Relaxed structures: BaZrO3

The amount of Si in BaZrO3 was varied, by putting it in place of one O atom in cells of 40, 20 and 10 atoms. In each cell the atoms and the lattice relaxed.

BaZrO3 (Pm-3m), relaxed in vdW-DF3-opt1 (Quantum ESPRESSO):
{"group": "Pm-3m", "cell": {"a": 4.191}, "sites": [["Ba", "1a", 0, 0, 0], ["O", "3c", 0, 0.5, 0.5], ["Zr", "1b", 0.5, 0.5, 0.5]]}

Si substituting for O in BaZrO3 (Pm-3m), 4.17% Si, spin-polarized, relaxed in r2SCAN (our DFT code):
40
Lattice="8.6795 0.0013 0 0.0013 8.4271 0 0 0 8.4276" pbc="T T T"
O 4.34 1.394 2.1
Zr 2.496 2.169 2.1
Zr 6.184 2.169 2.1
Si 0 2.274 2.1
O 2.65 4.194 2.1
O 6.029 4.195 2.1
O 8.676 6.052 2.1
Zr 2.208 6.354 2.1
Zr 6.501 6.351 2.1
O 4.336 6.536 2.1
O 1.974 8.358 2.1
O 6.704 8.356 2.1
O 2.379 2.12 4.218
O 6.297 2.12 4.219
O 2.143 6.292 4.221
O 6.537 6.29 4.221
Ba 0.01 8.38 4.22
Ba 4.347 4.307 4.306
Ba 4.35 8.393 4.278
Ba 0.011 4.355 4.351
O 2.213 0.005 6.314
O 6.468 0.005 6.314
Zr 2.213 2.127 6.314
Zr 6.486 2.128 6.314
O 8.677 2.078 6.314
O 4.341 2.197 6.314
O 2.092 4.241 6.314
O 6.592 4.241 6.314
O 4.342 6.286 6.314
O 0.003 6.396 6.314
Zr 2.179 6.355 6.314
Zr 6.517 6.354 6.314
Ba 4.347 4.307 8.322
Ba 0.011 4.355 8.277
Ba 4.35 8.393 8.35
O 2.379 2.12 8.41
O 6.297 2.12 8.409
O 2.143 6.292 8.407
O 6.537 6.29 8.407
Ba 0.01 8.38 8.408

Si substituting for O in BaZrO3 (Pm-3m), 4.17% Si, spin-polarized, relaxed in PBEsol (our DFT code):
40
Lattice="8.6003 0.0002 0 0.0002 8.3708 0 0 0 8.3844" pbc="T T T"
O 4.302 1.307 2.089
Zr 2.487 2.149 2.089
Zr 6.118 2.15 2.089
Si 0.002 2.283 2.089
O 2.661 4.167 2.089
O 5.943 4.168 2.089
O 0.001 5.972 2.089
Zr 2.178 6.308 2.089
Zr 6.433 6.307 2.089
O 4.302 6.519 2.089
O 1.91 8.307 2.089
O 6.695 8.307 2.089
O 2.369 2.101 4.194
O 6.234 2.101 4.194
O 2.12 6.245 4.197
O 6.484 6.244 4.197
Ba 0.005 8.333 4.182
Ba 0.004 4.336 4.328
Ba 4.304 4.28 4.29
Ba 4.305 8.336 4.272
O 2.222 0.009 6.282
O 6.382 0.009 6.282
O 0.002 2.044 6.282
Zr 2.181 2.116 6.282
Zr 6.427 2.116 6.282
O 4.302 2.219 6.282
O 2.045 4.214 6.282
O 6.56 4.214 6.282
O 4.303 6.225 6.282
Zr 2.151 6.314 6.282
Zr 6.458 6.315 6.282
O 0.003 6.379 6.282
Ba 0.004 4.336 8.236
Ba 4.304 4.28 8.273
Ba 4.305 8.336 8.292
O 2.369 2.101 8.37
O 6.234 2.101 8.369
O 2.12 6.245 8.366
O 6.484 6.244 8.366
Ba 0.005 8.333 8.381

Si substituting for O in BaZrO3 (Pm-3m), 4.17% Si, spin-polarized, relaxed in HSE06 (our DFT code):
40
Lattice="8.6703 -0.0011 0 -0.001 8.3978 0 0 0 8.3939" pbc="T T T"
O 4.339 1.395 2.092
Zr 2.499 2.161 2.092
Zr 6.179 2.163 2.092
Si 0.004 2.269 2.092
O 2.656 4.175 2.092
O 6.018 4.174 2.092
O 8.666 6.027 2.092
Zr 2.203 6.331 2.092
Zr 6.477 6.332 2.092
O 4.338 6.515 2.092
O 1.975 8.322 2.092
O 6.702 8.324 2.092
O 2.384 2.11 4.201
O 6.293 2.111 4.203
O 2.141 6.266 4.204
O 6.53 6.266 4.204
Ba 0.003 8.347 4.196
Ba 0 4.346 4.333
Ba 4.337 4.287 4.291
Ba 4.338 8.371 4.263
O 2.215 0.002 6.289
O 6.459 0.003 6.289
O 0.004 2.067 6.289
Zr 2.201 2.119 6.289
Zr 6.475 2.118 6.289
O 4.334 2.19 6.289
O 2.084 4.226 6.289
O 6.589 4.224 6.289
Zr 2.172 6.33 6.289
O 4.337 6.26 6.289
Zr 6.503 6.331 6.289
O 0 6.374 6.289
Ba 0 4.346 8.244
Ba 4.337 4.287 8.287
Ba 4.338 8.371 8.314
O 2.384 2.11 8.376
O 6.293 2.111 8.375
O 2.141 6.266 8.374
O 6.53 6.266 8.373
Ba 0.003 8.347 8.382

Si substituting for O in BaZrO3 (Pm-3m), 8.33% Si, spin-polarized, relaxed in r2SCAN (our DFT code):
{"group": "I4mm", "cell": {"a": 8.357, "c": 9.455}, "sites": [["Ba", "8c", 0.2384, 0.2384, 0.2374], ["O", "2a", 0, 0, 0.2511], ["O", "4b", 0, 0.5, 0.2698], ["O", "8d", 0, 0.2501, 0.4814], ["O", "8d", 0, 0.2529, 0.034], ["Si", "2a", 0, 0, 0.7522], ["Zr", "2a", 0, 0, 0.0279], ["Zr", "2a", 0, 0, 0.4721], ["Zr", "4b", 0, 0.5, 0.4812]]}

Si substituting for O in BaZrO3 (Pm-3m), 8.33% Si, spin-polarized, relaxed in PBEsol (our DFT code):
{"group": "I4mm", "cell": {"a": 8.287, "c": 9.451}, "sites": [["Ba", "8c", 0.2423, 0.2423, 0.2222], ["O", "2a", 0, 0, 0.2529], ["O", "4b", 0, 0.5, 0.2703], ["O", "8d", 0, 0.2502, 0.4966], ["O", "8d", 0, 0.2529, 0.0346], ["Si", "2a", 0, 0, 0.7535], ["Zr", "2a", 0, 0, 0.0262], ["Zr", "2a", 0, 0, 0.4717], ["Zr", "4b", 0, 0.5, 0.4792]]}

Si substituting for O in BaZrO3 (Pm-3m), 8.33% Si, spin-polarized, relaxed in HSE06 (our DFT code):
{"group": "I4mm", "cell": {"a": 8.319, "c": 9.498}, "sites": [["Ba", "8c", 0.2384, 0.2384, 0.2343], ["O", "2a", 0, 0, 0.2513], ["O", "4b", 0, 0.5, 0.272], ["O", "8d", 0, 0.25, 0.4827], ["O", "8d", 0, 0.2529, 0.0352], ["Si", "2a", 0, 0, 0.7526], ["Zr", "2a", 0, 0, 0.0284], ["Zr", "2a", 0, 0, 0.4714], ["Zr", "4b", 0, 0.5, 0.4801]]}

Si substituting for O in BaZrO3 (Pm-3m), 16.7% Si, relaxed in r2SCAN (our DFT code):
10
Lattice="4.8347 0.0001 4.1985 0 4.168 4.1986 -4.8347 0.0001 4.1985" pbc="T T T"
Ba 0.017 0.178 4.021
O -2.406 1.914 4.198
O 2.439 1.914 4.198
Ba -4.818 0.182 4.381
O 0.017 1.805 6.295
Zr -2.152 2.054 6.298
Zr 2.185 2.054 6.298
O -2.002 4.093 6.298
O 2.035 4.093 6.298
Si 0.017 2.453 10.501

Si substituting for O in BaZrO3 (Pm-3m), 16.7% Si, relaxed in PBEsol (our DFT code):
10
Lattice="4.8005 0.0001 4.1764 0 4.1213 4.1765 -4.8005 0.0001 4.1764" pbc="T T T"
Ba 0.016 0.199 3.981
O -2.388 1.875 4.177
O 2.421 1.875 4.177
Ba -4.784 0.204 4.375
O 0.016 1.753 6.262
Zr -2.131 2.015 6.265
Zr 2.164 2.015 6.265
O -1.952 4.05 6.265
O 1.985 4.05 6.265
Si 0.016 2.47 10.446

Si substituting for O in BaZrO3 (Pm-3m), 16.7% Si, relaxed in vdW-DF3-opt1 (Quantum ESPRESSO):
10
Lattice="4.8075 0.0002 4.1948 0 4.142 4.195 -4.8075 0.0002 4.1948" pbc="T T T"
Ba 0.017 0.18 4.009
O -2.385 1.902 4.195
O 2.418 1.902 4.195
Ba -4.791 0.179 4.381
O 0.017 1.785 6.295
Zr -2.138 2.028 6.293
Zr 2.171 2.028 6.293
O -1.986 4.076 6.293
O 2.019 4.076 6.293
Si 0.017 2.453 10.487
